Relaxed structures: In3Ga3S2Se4

Biaxial strain was applied to In3Ga3S2Se4 in the (001) plane. Positive strain is tensile. Indices refer to the conventional cell of the ordered crystal (Cm). The atoms and the rest of the lattice relaxed, so that the only stress is the imposed one.

In3Ga3S2Se4 (Cm), -0.75% biaxial strain in the (001) plane, relaxed in PBE+D3(BJ) (VASP):
{"group": "Cm", "cell": {"a": 16.19, "b": 3.81, "c": 11.945, "beta": 124.01}, "sites": [["Ga", "2a", 0.0939, 0.5, 0.3598], ["Ga", "2a", 0.2543, 0, 0.68], ["Ga", "2a", 0.4248, 0.5, 0.0209], ["In", "2a", 0.069, 0, 0.9832], ["In", "2a", 0.2374, 0.5, 0.3204], ["In", "2a", 0.4002, 0, 0.6438], ["S", "2a", 0.1455, 0.5, 0.5895], ["S", "2a", 0.416, 0.5, 0.5195], ["Se", "2a", 0.0872, 0.5, 0.8476], ["Se", "2a", 0.2571, 0, 0.1866], ["Se", "2a", 0.3046, 0, 0.921], ["Se", "2a", 0.4741, 0.5, 0.2618]]}

In3Ga3S2Se4 (Cm), -1.5% biaxial strain in the (001) plane, relaxed in PBE+D3(BJ) (VASP):
{"group": "Cm", "cell": {"a": 16.067, "b": 3.781, "c": 11.927, "beta": 123.61}, "sites": [["Ga", "2a", 0.0938, 0.5, 0.3605], ["Ga", "2a", 0.2538, 0, 0.6803], ["Ga", "2a", 0.4246, 0.5, 0.0215], ["In", "2a", 0.0695, 0, 0.9835], ["In", "2a", 0.2382, 0.5, 0.3209], ["In", "2a", 0.4005, 0, 0.6438], ["S", "2a", 0.1442, 0.5, 0.5895], ["S", "2a", 0.4171, 0.5, 0.5187], ["Se", "2a", 0.0877, 0.5, 0.8466], ["Se", "2a", 0.2578, 0, 0.1856], ["Se", "2a", 0.3037, 0, 0.9211], ["Se", "2a", 0.4733, 0.5, 0.262]]}

In3Ga3S2Se4 (Cm), -2.25% biaxial strain in the (001) plane, relaxed in PBE+D3(BJ) (VASP):
{"group": "Cm", "cell": {"a": 15.945, "b": 3.753, "c": 11.914, "beta": 123.21}, "sites": [["Ga", "2a", 0.0938, 0.5, 0.3613], ["Ga", "2a", 0.2533, 0, 0.6807], ["Ga", "2a", 0.4244, 0.5, 0.0222], ["In", "2a", 0.0699, 0, 0.9838], ["In", "2a", 0.239, 0.5, 0.3215], ["In", "2a", 0.4009, 0, 0.6439], ["S", "2a", 0.1429, 0.5, 0.5895], ["S", "2a", 0.4181, 0.5, 0.518], ["Se", "2a", 0.0881, 0.5, 0.8455], ["Se", "2a", 0.2583, 0, 0.1846], ["Se", "2a", 0.3028, 0, 0.921], ["Se", "2a", 0.4725, 0.5, 0.2621]]}

In3Ga3S2Se4 (Cm), -2.25% biaxial strain in the (001) plane, other dimensions held, relaxed in PBE+D3(BJ) (VASP):
{"group": "Cm", "cell": {"a": 15.945, "b": 3.753, "c": 11.871, "beta": 123.77}, "sites": [["Ga", "2a", 0.0758, 0, 0.9785], ["Ga", "2a", 0.247, 0.5, 0.3199], ["Ga", "2a", 0.4064, 0, 0.6394], ["In", "2a", 0.0994, 0.5, 0.3562], ["In", "2a", 0.2613, 0, 0.6787], ["In", "2a", 0.4303, 0.5, 0.0164], ["S", "2a", 0.0809, 0, 0.4807], ["S", "2a", 0.3577, 0, 0.411], ["Se", "2a", 0.028, 0, 0.7385], ["Se", "2a", 0.1978, 0.5, 0.0794], ["Se", "2a", 0.2406, 0.5, 0.8141], ["Se", "2a", 0.4108, 0, 0.1532]]}
